Tetragonal Al2Cl5F from first principles

Al2Cl5F was modelled from AlF3 (P321) by replacing 83.3% of the F by Cl in an ordered pattern.

How was it computed?
r2SCAN: meta-GGA DFT (VASP), gave the structure
PBEsol: plane-wave DFT (VASP), relaxed for itself
SevenNet-l3i5: machine-learned potential, relaxed for itself

Computing times, on virtual CPUs of a shared server
Method | k-points | One run
r2SCAN (VASP) | 6×6×6 | 4.3 min on 4 CPUs
PBEsol (VASP) | 6×6×6 | 5.7 min on 1 CPU
SevenNet-l3i5 | n/a | under 1 s on 1 CPU
One run is the wall time to compute the 8-atom cell from scratch, at fixed geometry with those k-points, plus any analysis of its bands, orbitals and charges, which differs between methods.

A machine-learned potential finds that this structure, once disturbed, distorts and gains at least 120 meV per atom.

Where are the atoms?
The crystal is tetragonal (I4/mmm). Its primitive cell in extended XYZ format, in Å:
8
Lattice="3.3011 5.2471 0.3324 3.3007 -5.2473 -0.3323 -3.3007 1.4357 -5.058" pbc="T T T"
Cl 1.651 2.388 -3.71
Cl 1.65 -0.953 -1.348
Cl -1.65 2.389 -3.71
Cl 1.651 4.294 -1.015
Cl 0 1.671 -1.181
F 0 5.012 -3.544
Al 0 6.519 -4.61
Al 0 3.506 -2.479

Al has 5 Cl at 2.25 to 2.34 and 1 F at 1.85 Å.

What is known of its stability?
At 0 K, SevenNet-l3i5 finds it unstable, with imaginary vibration at the zone centre (down to 127i cm⁻¹).

What does the calculation predict?
Property | r2SCAN | PBEsol | SevenNet-l3i5
Band gap (eV) | 1.60 | 0.83 | n/a
Formation energy (eV/atom) | −1.783 | −1.606 | −1.604
Volume per atom (Å³) | 22.30 | 22.25 | 23.22
Bulk modulus (GPa) | n/a | n/a | 56
Harmonic-mean electron mass (m_e) | 0.291 | 0.246 | n/a

In r2SCAN the gap is direct in this ordered cell; the valence edge is mainly Cl p; the conduction edge is mainly Al s.